Relaxed structures from a DFT study of Bi on Hf's site in HfSiO4 (I41/amd)

They can include metastable forms and reference structures, such as a clean host or a free molecule. Learned potentials proposed many of the starting structures, and made any amorphous part.

A periodic cell (BiHf41O168Si42, atomic moments summing to 0.9 μB), relaxed in r2SCAN:
252
Lattice="-13.1625 0 5.9708 -6.5812 -13.1625 0 3.2906 3.2906 14.927" pbc="T T T"
O -4.389 -8.227 0.374
Si -3.292 -4.937 0.746
O -6.581 -10.422 1.12
O -6.58 -12.796 1.175
O -9.867 -12.734 1.824
O -3.282 -6.148 1.834
O -3.295 -3.719 1.824
Hf -3.29 -1.645 2.24
Si -6.581 -11.585 2.255
Si -6.582 -4.869 2.254
O -7.838 -8.228 2.746
O -5.32 -8.228 2.746
O -1.218 -1.663 2.655
O -5.362 -1.627 2.656
O -11.948 -11.515 3.32
O -7.798 -11.537 3.327
O -7.8 -4.915 3.326
O -5.364 -4.915 3.326
Hf -9.876 -11.519 3.734
Hf -9.877 -4.933 3.732
Hf -3.288 -4.933 3.733
Si -6.58 -1.634 3.733
Si -6.578 -8.227 3.776
O -9.872 -2.863 4.143
O -3.29 -2.861 4.145
O -3.289 -0.428 4.145
O -9.89 -9.447 4.158
O -9.89 -7.006 4.158
O -3.264 -7.006 4.158
O -13.153 -9.446 4.81
O -6.578 -9.449 4.846
O -13.152 -7.011 4.81
O -6.579 -7.005 4.843
O -6.581 -2.853 4.811
O -6.582 -0.422 4.816
O -0.001 -0.437 4.811
Hf -13.162 -11.515 5.227
Hf -6.58 -11.524 5.234
Si -9.866 -8.226 5.23
Hf -13.164 -4.947 5.224
Hf -6.583 -4.929 5.231
Si -9.871 -1.648 5.224
Si -3.29 -1.645 5.224
O -17.664 -11.527 5.63
O -15.234 -11.515 5.641
O -11.088 -11.519 5.64
O -8.655 -11.515 5.64
O -11.09 -4.934 5.639
O -8.658 -4.935 5.64
O -4.508 -4.935 5.638
O -2.074 -4.933 5.638
O -15.178 -8.228 6.289
O -11.077 -8.227 6.314
O -8.649 -8.226 6.309
O -4.5 -8.228 6.308
O -11.087 -1.655 6.303
O -8.656 -1.645 6.304
O -4.507 -1.643 6.303
O -2.075 -1.645 6.304
Si -16.453 -11.518 6.718
Si -9.872 -11.515 6.718
Hf -13.136 -8.231 6.722
Hf -6.575 -8.227 6.734
Si -9.874 -4.936 6.719
Si -3.291 -4.935 6.715
Hf -13.162 -1.675 6.716
Hf -6.582 -1.641 6.715
O -13.154 -10.303 7.134
O -6.579 -10.306 7.141
O -13.156 -6.161 7.133
O -6.585 -6.148 7.137
O -13.164 -3.735 7.13
O -6.587 -3.717 7.127
O -6.582 0.429 7.132
O 0.001 0.427 7.131
O -16.444 -10.307 7.806
O -9.869 -10.3 7.799
O -9.872 -6.152 7.799
O -3.292 -6.152 7.794
O -9.873 -3.721 7.799
O -3.293 -3.718 7.794
O -9.875 0.426 7.796
O -3.291 0.431 7.796
Si -13.16 -11.519 8.213
Hf -16.419 -8.227 8.228
Hf -9.862 -8.226 8.215
Hf -3.286 -8.229 8.21
Si -13.162 -4.947 8.212
Si -6.588 -4.93 8.209
Hf -9.874 -1.647 8.211
Hf -3.291 -1.642 8.206
Si 0.002 1.64 8.215
O -14.359 -8.231 8.627
O -11.932 -8.229 8.631
O -7.793 -8.227 8.627
O -5.361 -8.228 8.626
O -11.944 -1.664 8.627
O -7.798 -1.644 8.62
O -5.366 -1.642 8.62
O -1.216 -1.644 8.619
O -18.525 -11.538 9.298
O -14.375 -11.519 9.293
O -11.944 -11.517 9.291
O -14.377 -4.94 9.291
O -11.947 -4.941 9.29
O -7.801 -4.931 9.291
O -5.371 -4.93 9.282
O -1.215 1.64 9.292
O 1.218 1.64 9.293
Hf -16.448 -11.521 9.705
Hf -9.87 -11.514 9.701
Si -13.148 -8.229 9.709
Si -6.577 -8.228 9.706
Hf -9.876 -4.934 9.704
Hf -3.296 -4.935 9.686
Si -13.163 -1.655 9.703
Si -6.582 -1.642 9.699
Si -0.001 -1.645 9.7
O -16.427 -9.448 10.129
O -9.866 -9.44 10.117
O -9.867 -7.008 10.117
O -3.29 -7.014 10.112
O -9.871 -2.862 10.117
O -3.292 -2.856 10.11
O -9.87 -0.43 10.115
O -3.291 -0.423 10.106
O -13.155 -9.445 10.787
O -6.582 -9.445 10.782
O -13.156 -7.012 10.785
O -6.579 -7.011 10.781
O -13.163 -2.868 10.784
O -6.583 -2.858 10.778
O -6.584 -0.426 10.78
O 0.003 -0.429 10.779
Si -16.443 -8.227 11.203
Si -9.869 -8.224 11.196
Si -3.29 -8.234 11.188
Hf -13.164 -4.938 11.194
Hf -6.59 -4.933 11.188
Si -9.872 -1.645 11.195
Si -3.291 -1.637 11.187
Hf -6.579 1.645 11.196
Hf 0.002 1.644 11.195
O -17.667 -11.52 11.611
O -15.233 -11.522 11.611
O -11.095 -4.934 11.604
O -8.664 -4.934 11.609
O -4.516 -4.935 11.575
O -2.074 -4.935 11.575
O 2.076 1.638 11.606
O -4.505 1.653 11.607
O -2.073 1.653 11.606
O -4.51 -8.252 12.262
O -15.229 -8.228 12.284
O -11.086 -8.224 12.274
O -8.654 -8.223 12.276
O -11.089 -1.643 12.273
O -8.657 -1.643 12.275
O -4.512 -1.619 12.261
O -2.071 -1.619 12.262
Si -3.295 -4.936 12.645
Hf -13.158 -8.228 12.69
Hf -6.582 -8.23 12.688
Si -9.883 -4.932 12.686
Hf -13.162 -1.648 12.685
Hf -6.584 -1.64 12.686
Hf 0.001 -1.642 12.686
Si -9.869 1.643 12.689
Si -3.289 1.661 12.684
O -13.161 -10.3 13.102
O -6.582 -10.303 13.1
O -13.164 -6.153 13.098
O -6.601 -6.152 13.093
O -13.164 -3.72 13.098
O -6.601 -3.717 13.092
O -6.582 0.432 13.1
O 0.002 0.43 13.099
O -3.292 -6.196 13.674
O -3.293 -3.676 13.674
O -16.451 -10.303 13.767
O -9.871 -10.285 13.764
O -9.89 -6.149 13.763
O -9.891 -3.715 13.763
O -9.87 0.428 13.769
O -3.289 0.449 13.765
Hf -3.29 -8.262 14.163
Hf -9.871 -8.214 14.18
Si -13.17 -4.936 14.174
Si -6.647 -4.934 14.164
Hf -9.873 -1.646 14.18
Hf -3.291 -1.611 14.163
Si -6.58 1.647 14.181
Si 0.001 1.645 14.18
O -14.376 -8.229 14.595
O -11.945 -8.225 14.593
O -7.799 -8.221 14.596
O -5.37 -8.236 14.586
O -11.948 -1.645 14.591
O -7.8 -1.648 14.595
O -5.37 -1.636 14.585
O -1.212 -1.636 14.585
O -14.385 -4.936 15.249
O -7.858 -4.934 15.242
O -11.96 -4.936 15.259
O -5.484 -4.935 15.299
O -7.796 1.644 15.26
O 1.216 1.635 15.259
O -5.364 1.653 15.259
O -1.215 1.654 15.259
Si -13.16 -8.228 15.674
Si -6.58 -8.225 15.674
Hf -9.898 -4.931 15.675
Bi -3.291 -4.936 15.674
Si -6.581 -1.646 15.672
Hf -9.87 1.642 15.672
Hf -3.289 1.675 15.672
O -3.29 -2.741 16.046
O -16.45 -9.449 16.078
O -9.872 -9.427 16.086
O -9.879 -7.002 16.088
O -9.88 -2.86 16.086
O -9.872 -0.431 16.085
O -3.29 -0.367 16.101
O -13.166 -2.861 16.749
O -13.157 -9.445 16.752
O -13.164 -7.011 16.751
O -6.589 -7.014 16.761
O -6.59 -2.857 16.76
O -6.578 -0.427 16.75
Si -9.874 -8.216 17.169
Hf -13.167 -4.936 17.158
Hf -6.611 -4.936 17.182
Si -9.874 -1.645 17.166
Hf -6.577 1.644 17.166
O -11.094 -4.935 17.583
O -8.667 -4.935 17.578
O -8.653 1.637 17.577
O -4.507 1.663 17.582
O -15.232 -8.252 18.234
O -11.089 -8.223 18.248
O -11.09 -1.647 18.246
O -8.658 -1.645 18.245
Hf -13.16 -8.232 18.659
Si -9.876 -4.938 18.662
Si -9.87 1.63 18.654
O -13.148 -6.154 19.066
O -13.149 -3.718 19.065
O -6.581 2.859 19.072
O -9.871 0.415 19.734
O -9.871 2.842 19.736
Si -13.098 -4.936 20.136
O -11.945 -1.65 20.567

A periodic cell (BiHf15O64Si16, charge +1), relaxed in HSE06:
96
Lattice="6.5812 -6.5812 5.9708 6.5812 6.5812 5.9708 -6.5812 -6.5812 5.9708" pbc="T T T"
O -1.21 -1.647 2.653
O 1.211 -1.647 2.653
Si 0 -1.646 3.731
Hf 3.292 1.646 3.732
O 3.303 -2.859 4.145
O 3.303 -0.433 4.145
O 0 -2.857 4.809
O 0 -0.436 4.809
Hf 0.001 -4.933 5.234
Si 3.285 -1.646 5.207
O -4.506 -4.935 5.639
O -2.081 -4.934 5.639
O 2.082 -4.934 5.639
O 4.507 -4.935 5.639
O 2.081 1.641 5.639
O 4.507 1.642 5.639
O 2.095 -1.646 6.302
O 4.492 -1.646 6.327
Si -3.293 -4.935 6.716
Si 3.293 -4.935 6.717
Hf 0.001 -1.646 6.708
Bi 6.58 -1.647 6.716
Si 3.293 1.642 6.716
Hf 6.581 4.936 6.725
O 0 -6.148 7.132
O 6.582 -6.132 7.13
O 0 -3.719 7.131
O 6.582 -3.735 7.105
O 6.582 0.443 7.106
O 6.582 2.84 7.13
O -3.293 -6.146 7.794
O 3.294 -6.146 7.794
O -3.293 -3.721 7.794
O 3.293 -3.721 7.794
O 3.293 0.428 7.794
O 3.294 2.854 7.794
Hf -3.294 -8.228 8.201
Hf 3.294 -8.227 8.199
Si 0 -4.934 8.203
Si 6.582 -4.943 8.226
Hf 3.259 -1.646 8.229
Si 6.582 1.65 8.226
O -1.214 -8.227 8.62
O 1.214 -8.228 8.62
O -1.205 -1.647 8.622
O 1.206 -1.647 8.622
O 5.369 -1.646 8.629
O 7.794 -1.646 8.628
O -1.209 -4.933 9.284
O 1.209 -4.934 9.285
O 5.369 -4.925 9.288
O 7.794 -4.925 9.288
O 5.369 1.633 9.288
O 7.795 1.633 9.288
Si 0 -8.228 9.679
Hf 3.29 -4.935 9.701
Si 0 -1.646 9.702
Si 6.581 -1.646 9.724
Hf 3.289 1.643 9.701
Hf 9.874 1.643 9.702
O 3.279 -9.44 10.115
O 3.279 -7.014 10.115
O 3.288 -2.855 10.118
O 9.875 -2.855 10.119
O 3.288 -0.437 10.118
O 9.875 -0.437 10.118
O 0 -9.44 10.775
O 0.001 -7.015 10.775
O 0 -2.852 10.781
O 6.582 -2.86 10.784
O 0 -0.441 10.781
O 6.581 -0.432 10.784
Hf 0 -11.551 11.173
Si 3.297 -8.227 11.178
Hf 0 -4.905 11.173
Hf 6.582 -4.94 11.205
Si 3.288 -1.646 11.2
Si 9.875 -1.646 11.2
O 2.075 -4.939 11.609
O 4.5 -4.94 11.609
O 2.089 -8.227 12.298
O 4.487 -8.228 12.273
O 2.074 -1.646 12.273
O 4.502 -1.646 12.271
O 8.661 -1.646 12.271
O 11.09 -1.646 12.272
Si 3.289 -4.939 12.687
Hf 6.582 -1.647 12.688
O 6.582 -6.154 13.102
O 6.582 -3.726 13.103
O 3.288 -6.153 13.765
O 3.288 -3.727 13.765
Hf 3.324 -8.227 14.201
Si 6.582 -4.94 14.174
O 5.373 -4.94 15.256
O 7.79 -4.94 15.256

A periodic cell (BiHf15O64Si16, charge -1), relaxed in HSE06:
96
Lattice="6.5812 -6.5812 5.9708 6.5812 6.5812 5.9708 -6.5812 -6.5812 5.9708" pbc="T T T"
O -1.219 -1.641 2.668
O 1.219 -1.642 2.668
Si 0 -1.64 3.732
Hf 3.295 1.655 3.734
O 3.276 -2.852 4.136
O 3.271 -0.426 4.134
O 0 -2.858 4.798
O 0 -0.42 4.795
Hf 0.001 -4.924 5.237
Si 3.218 -1.638 5.209
O -4.498 -4.931 5.634
O -2.079 -4.924 5.647
O 2.079 -4.924 5.648
O 4.499 -4.932 5.634
O 2.079 1.647 5.647
O 4.499 1.651 5.635
O 1.997 -1.641 6.267
O 4.35 -1.635 6.34
Si -3.294 -4.926 6.718
Si 3.294 -4.926 6.718
Hf 0.001 -1.639 6.723
Bi 6.58 -1.638 6.717
Si 3.294 1.648 6.718
Hf 6.581 4.941 6.712
O 0 -6.136 7.148
O 6.582 -3.873 7.094
O 0 -3.717 7.128
O 6.583 0.592 7.096
O 6.582 -6.225 7.17
O 6.581 2.943 7.167
O -3.296 -6.141 7.788
O 3.296 -6.141 7.788
O -3.29 -3.721 7.801
O 3.291 -3.721 7.801
O 3.288 0.444 7.802
O 3.296 2.864 7.788
Hf -3.296 -8.22 8.199
Hf 3.297 -8.22 8.198
Si 6.582 -5.003 8.226
Si 0 -4.92 8.214
Hf 3.287 -1.638 8.216
Si 6.582 1.724 8.226
O -1.221 -8.219 8.581
O 1.221 -8.22 8.582
O -1.212 -1.639 8.63
O 1.212 -1.639 8.63
O 5.301 -1.64 8.784
O 7.862 -1.64 8.783
O -1.222 -4.894 9.273
O 1.222 -4.894 9.274
O 5.369 -4.946 9.301
O 7.795 -4.945 9.3
O 5.369 1.669 9.3
O 7.795 1.67 9.301
Si 0 -8.22 9.651
Hf 3.288 -4.926 9.702
Si 0 -1.639 9.703
Hf 3.288 1.648 9.702
Hf 9.875 1.649 9.704
Si 6.582 -1.639 9.755
O 3.306 -9.433 10.106
O 3.31 -7.007 10.105
O 3.255 -2.861 10.133
O 9.909 -2.861 10.133
O 3.255 -0.417 10.133
O 9.908 -0.417 10.133
O 0 -9.502 10.622
O 0.001 -6.94 10.623
O 0 -2.852 10.776
O 6.581 -2.86 10.825
O 0 -0.428 10.777
O 6.582 -0.418 10.825
Hf 0 -11.516 11.188
Si 3.364 -8.22 11.18
Hf 0 -4.926 11.19
Hf 6.582 -4.935 11.208
Si 3.281 -1.639 11.193
Si 9.882 -1.639 11.192
O 2.083 -4.929 11.605
O 4.503 -4.935 11.618
O 4.584 -8.221 12.238
O 2.232 -8.216 12.311
O 2.079 -1.639 12.28
O 4.498 -1.639 12.258
O 8.665 -1.639 12.257
O 11.084 -1.638 12.279
Si 3.287 -4.933 12.688
Hf 6.582 -1.639 12.688
O 6.582 -6.142 13.097
O 6.582 -3.722 13.12
O 3.292 -6.137 13.773
O 3.286 -3.717 13.759
Hf 3.295 -8.22 14.189
Si 6.582 -4.94 14.184
O 5.359 -4.966 15.243
O 7.804 -4.966 15.244

A periodic cell (BiHf15O64Si16, net moment 1 μB), relaxed in HSE06:
96
Lattice="6.5812 -6.5812 5.9708 6.5812 6.5812 5.9708 -6.5812 -6.5812 5.9708" pbc="T T T"
O -1.216 -1.639 2.664
O 1.216 -1.639 2.663
Si 0 -1.639 3.734
Hf 3.292 1.654 3.733
O 3.289 -2.851 4.144
O 3.289 -0.427 4.144
O 0 -2.855 4.804
O 0 -0.423 4.804
Hf 0 -4.925 5.235
Si 3.254 -1.639 5.215
O -4.503 -4.93 5.637
O -2.079 -4.926 5.645
O 2.079 -4.926 5.645
O 4.503 -4.93 5.637
O 2.079 1.648 5.645
O 4.503 1.651 5.638
O 2.044 -1.639 6.288
O 4.424 -1.638 6.34
Si -3.294 -4.927 6.719
Si 3.294 -4.927 6.719
Hf 0 -1.639 6.713
Bi 6.582 -1.639 6.721
Si 3.293 1.649 6.719
Hf 6.581 4.942 6.725
O 6.582 -6.176 7.15
O 0 -6.138 7.142
O 6.581 -3.797 7.097
O 0 -3.715 7.132
O 6.581 0.519 7.098
O 6.582 2.898 7.15
O -3.295 -6.141 7.793
O 3.294 -6.141 7.793
O -3.291 -3.717 7.8
O 3.291 -3.717 7.8
O 3.29 0.44 7.801
O 3.294 2.863 7.793
Hf -3.297 -8.22 8.202
Hf 3.296 -8.22 8.201
Si 6.581 -4.967 8.223
Si 0 -4.923 8.212
Hf 3.272 -1.639 8.224
Si 6.581 1.689 8.223
O -1.219 -8.22 8.6
O 1.219 -8.22 8.6
O -1.208 -1.639 8.628
O 1.209 -1.639 8.628
O 5.334 -1.639 8.709
O 7.83 -1.639 8.71
O -1.215 -4.91 9.283
O 1.216 -4.91 9.283
O 5.369 -4.932 9.293
O 7.794 -4.931 9.293
O 5.369 1.654 9.293
O 7.794 1.653 9.293
Si 0 -8.22 9.665
Hf 3.29 -4.928 9.704
Si 0 -1.639 9.704
Si 6.581 -1.639 9.743
Hf 3.29 1.651 9.704
Hf 9.873 1.65 9.704
O 3.292 -9.432 10.115
O 3.292 -7.008 10.115
O 3.272 -2.854 10.126
O 9.893 -2.854 10.126
O 3.272 -0.423 10.126
O 9.892 -0.423 10.126
O 0 -9.467 10.699
O 0 -6.973 10.699
O 6.58 -2.857 10.807
O 0 -2.848 10.78
O 0 -0.43 10.78
O 6.58 -0.421 10.807
Hf 0 -11.529 11.186
Si 3.328 -8.22 11.185
Hf -0.001 -4.911 11.185
Hf 6.581 -4.935 11.206
Si 3.285 -1.639 11.197
Si 9.878 -1.639 11.198
O 2.079 -4.93 11.608
O 4.502 -4.933 11.616
O 2.158 -8.219 12.311
O 4.537 -8.22 12.259
O 2.076 -1.639 12.276
O 4.499 -1.639 12.267
O 8.662 -1.639 12.266
O 11.087 -1.638 12.277
Si 3.288 -4.932 12.689
Hf 6.582 -1.638 12.689
O 6.582 -6.144 13.102
O 6.581 -3.72 13.113
O 3.291 -6.141 13.771
O 3.287 -3.718 13.764
Hf 3.309 -8.22 14.195
Si 6.581 -4.935 14.182
O 5.366 -4.949 15.253
O 7.797 -4.949 15.254

A periodic cell (BiHf15O64Si16, charge +1), relaxed in DD-RSH-CAM:
96
Lattice="6.5812 -6.5812 5.9708 6.5812 6.5812 5.9708 -6.5812 -6.5812 5.9708" pbc="T T T"
O -1.203 -1.646 2.655
O 1.204 -1.646 2.655
Si 0 -1.647 3.731
Hf 3.293 1.646 3.731
O 3.305 -2.851 4.15
O 3.305 -0.442 4.15
O 0 -2.85 4.807
O 0 -0.442 4.807
Hf 0 -4.936 5.231
Si 3.296 -1.646 5.214
O -4.5 -4.934 5.641
O -2.088 -4.934 5.64
O 2.088 -4.934 5.64
O 4.501 -4.933 5.641
O 2.088 1.641 5.64
O 4.5 1.641 5.641
O 2.109 -1.646 6.304
O 4.506 -1.646 6.325
Si -3.292 -4.935 6.716
Si 3.293 -4.935 6.716
Hf 0 -1.647 6.706
Bi 6.583 -1.645 6.717
Si 3.293 1.642 6.716
Hf 6.581 4.934 6.726
O 0.001 -6.14 7.133
O 6.582 -6.119 7.129
O 0.001 -3.728 7.132
O 6.582 -3.721 7.108
O 6.582 0.429 7.108
O 6.582 2.826 7.129
O -3.293 -6.139 7.793
O 3.294 -6.139 7.793
O -3.294 -3.728 7.792
O 3.294 -3.727 7.792
O 3.294 0.435 7.792
O 3.293 2.847 7.793
Hf -3.292 -8.227 8.201
Hf 3.293 -8.228 8.202
Si 0 -4.934 8.205
Si 6.582 -4.932 8.219
Hf 3.259 -1.646 8.23
Si 6.581 1.64 8.219
O -1.205 -8.228 8.625
O 1.206 -8.228 8.625
O -1.199 -1.646 8.623
O 1.199 -1.646 8.624
O 5.381 -1.647 8.618
O 7.782 -1.647 8.618
O -1.202 -4.935 9.285
O 1.202 -4.934 9.285
O 5.377 -4.923 9.282
O 7.786 -4.923 9.282
O 5.377 1.63 9.283
O 7.786 1.63 9.282
Si 0.001 -8.227 9.686
Hf 3.29 -4.936 9.702
Si 0 -1.646 9.702
Si 6.581 -1.646 9.718
Hf 3.291 1.644 9.702
Hf 9.872 1.643 9.702
O 3.277 -9.432 10.121
O 3.277 -7.022 10.121
O 3.289 -2.848 10.119
O 9.874 -2.848 10.119
O 3.288 -0.444 10.119
O 9.875 -0.444 10.119
O 0 -9.428 10.786
O 0 -7.027 10.786
O 6.582 -2.852 10.778
O 0 -2.845 10.78
O 0 -0.447 10.78
O 6.581 -0.441 10.778
Hf 0.001 -11.55 11.174
Si 3.286 -8.227 11.184
Hf 0 -4.905 11.174
Hf 6.582 -4.939 11.202
Si 3.289 -1.646 11.199
Si 9.874 -1.646 11.199
O 2.081 -4.94 11.611
O 4.493 -4.94 11.611
O 2.076 -8.227 12.295
O 4.473 -8.227 12.275
O 2.082 -1.646 12.271
O 4.495 -1.646 12.271
O 8.669 -1.646 12.271
O 11.081 -1.646 12.271
Si 3.289 -4.939 12.687
Hf 6.582 -1.645 12.687
O 6.582 -6.146 13.103
O 6.582 -3.733 13.104
O 3.288 -6.146 13.763
O 3.288 -3.735 13.764
Hf 3.323 -8.228 14.2
Si 6.582 -4.939 14.176
O 5.38 -4.939 15.255
O 7.783 -4.939 15.255

A periodic cell (BiHf15O64Si16, charge -1), relaxed in DD-RSH-CAM:
96
Lattice="6.5812 -6.5812 5.9708 6.5812 6.5812 5.9708 -6.5812 -6.5812 5.9708" pbc="T T T"
O -1.211 -1.641 2.67
O 1.212 -1.642 2.67
Si 0 -1.64 3.732
Hf 3.295 1.655 3.733
O 3.272 -2.845 4.138
O 3.268 -0.433 4.137
O 0 -2.851 4.796
O 0 -0.428 4.794
Hf 0.001 -4.923 5.237
Si 3.215 -1.638 5.21
O -4.491 -4.931 5.636
O -2.085 -4.925 5.648
O 2.086 -4.925 5.649
O 4.491 -4.932 5.636
O 2.086 1.647 5.649
O 4.492 1.651 5.637
O 1.999 -1.64 6.264
O 4.341 -1.635 6.338
Si -3.293 -4.927 6.718
Si 3.294 -4.927 6.718
Hf 0.001 -1.639 6.723
Bi 6.58 -1.638 6.717
Si 3.294 1.649 6.718
Hf 6.581 4.941 6.713
O 0 -6.128 7.149
O 6.582 -3.881 7.096
O 0 -3.724 7.129
O 6.583 0.601 7.098
O 6.582 -6.223 7.173
O 6.581 2.941 7.17
O -3.295 -6.134 7.787
O 3.296 -6.135 7.787
O -3.29 -3.729 7.799
O 3.291 -3.729 7.799
O 3.289 0.452 7.8
O 3.296 2.857 7.787
Hf -3.296 -8.22 8.199
Hf 3.297 -8.22 8.198
Si 6.582 -5.007 8.225
Si 0 -4.92 8.214
Hf 3.288 -1.638 8.217
Si 6.582 1.728 8.225
O -1.213 -8.219 8.58
O 1.214 -8.22 8.58
O -1.205 -1.639 8.632
O 1.206 -1.639 8.633
O 5.31 -1.64 8.786
O 7.853 -1.64 8.785
O -1.214 -4.896 9.272
O 1.215 -4.896 9.272
O 5.376 -4.949 9.298
O 7.787 -4.949 9.298
O 5.376 1.672 9.298
O 7.787 1.673 9.298
Si 0 -8.22 9.648
Hf 3.288 -4.926 9.703
Si 0 -1.639 9.703
Hf 3.288 1.648 9.702
Hf 9.876 1.649 9.704
Si 6.582 -1.639 9.758
O 3.31 -9.426 10.109
O 3.313 -7.015 10.108
O 3.257 -2.853 10.134
O 9.907 -2.854 10.134
O 3.257 -0.425 10.134
O 9.906 -0.424 10.134
O 0 -9.492 10.62
O 0.001 -6.949 10.621
O 6.581 -2.852 10.826
O 0 -2.845 10.774
O 0 -0.434 10.774
O 6.581 -0.426 10.826
Hf 0 -11.514 11.187
Si 3.367 -8.22 11.181
Hf 0 -4.927 11.189
Hf 6.582 -4.936 11.208
Si 3.281 -1.639 11.193
Si 9.882 -1.639 11.192
O 2.091 -4.929 11.607
O 4.496 -4.934 11.619
O 4.582 -8.221 12.235
O 2.241 -8.217 12.309
O 2.086 -1.639 12.278
O 4.49 -1.639 12.257
O 8.673 -1.639 12.256
O 11.077 -1.638 12.278
Si 3.288 -4.932 12.688
Hf 6.582 -1.639 12.689
O 6.582 -6.135 13.099
O 6.582 -3.73 13.121
O 3.292 -6.129 13.771
O 3.286 -3.725 13.758
Hf 3.294 -8.22 14.189
Si 6.582 -4.94 14.184
O 5.367 -4.964 15.242
O 7.796 -4.964 15.243

A periodic cell (BiHf15O64Si16, net moment 1 μB), relaxed in DD-RSH-CAM:
96
Lattice="6.5812 -6.5812 5.9708 6.5812 6.5812 5.9708 -6.5812 -6.5812 5.9708" pbc="T T T"
O -1.207 -1.639 2.663
O 1.207 -1.639 2.663
Si 0 -1.639 3.733
Hf 3.294 1.654 3.734
O 3.286 -2.845 4.145
O 3.286 -0.432 4.144
O 0 -2.846 4.804
O 0 -0.432 4.804
Hf 0 -4.926 5.237
Si 3.253 -1.639 5.211
O -4.496 -4.93 5.641
O -2.087 -4.926 5.646
O 2.087 -4.926 5.645
O 4.496 -4.93 5.641
O 2.087 1.649 5.645
O 4.496 1.652 5.641
O 2.054 -1.639 6.287
O 4.417 -1.638 6.335
Si -3.293 -4.927 6.719
Si 3.293 -4.927 6.719
Hf 0 -1.639 6.718
Bi 6.581 -1.639 6.716
Si 3.293 1.65 6.719
Hf 6.581 4.942 6.72
O 0 -6.131 7.143
O 6.581 -3.804 7.103
O 0 -3.721 7.132
O 6.581 0.526 7.104
O 6.582 -6.167 7.151
O 6.582 2.889 7.151
O -3.294 -6.133 7.792
O 3.294 -6.133 7.792
O -3.29 -3.724 7.797
O 3.291 -3.724 7.797
O 3.29 0.447 7.797
O 3.294 2.856 7.792
Hf -3.293 -8.22 8.202
Hf 3.293 -8.22 8.202
Si 6.581 -4.967 8.227
Si 0 -4.922 8.21
Hf 3.272 -1.639 8.228
Si 6.581 1.69 8.227
O -1.21 -8.22 8.603
O 1.21 -8.22 8.603
O -1.202 -1.639 8.631
O 1.203 -1.639 8.631
O 5.344 -1.639 8.706
O 7.819 -1.639 8.707
O -1.208 -4.911 9.279
O 1.208 -4.91 9.28
O 5.375 -4.934 9.293
O 7.788 -4.933 9.293
O 5.375 1.656 9.293
O 7.788 1.656 9.294
Si 0 -8.22 9.668
Hf 3.287 -4.927 9.705
Si 0 -1.639 9.704
Si 6.581 -1.639 9.741
Hf 3.287 1.649 9.704
Hf 9.876 1.649 9.704
O 3.295 -9.427 10.115
O 3.295 -7.013 10.115
O 3.273 -2.846 10.129
O 9.891 -2.847 10.129
O 3.273 -0.431 10.129
O 9.891 -0.431 10.129
O 0 -9.459 10.701
O 0 -6.982 10.701
O 0 -2.842 10.778
O 6.581 -2.848 10.806
O 0 -0.436 10.778
O 6.581 -0.429 10.806
Hf 0 -11.529 11.179
Si 3.328 -8.22 11.182
Hf 0 -4.912 11.179
Hf 6.581 -4.933 11.208
Si 3.284 -1.639 11.199
Si 9.879 -1.639 11.199
O 2.086 -4.929 11.611
O 4.495 -4.933 11.616
O 2.165 -8.219 12.306
O 4.528 -8.22 12.257
O 2.083 -1.639 12.277
O 4.492 -1.639 12.266
O 8.671 -1.639 12.265
O 11.08 -1.639 12.278
Si 3.289 -4.932 12.69
Hf 6.581 -1.639 12.691
O 6.582 -6.138 13.102
O 6.582 -3.728 13.113
O 3.291 -6.134 13.768
O 3.287 -3.725 13.763
Hf 3.309 -8.22 14.199
Si 6.581 -4.936 14.18
O 5.373 -4.948 15.25
O 7.789 -4.948 15.25
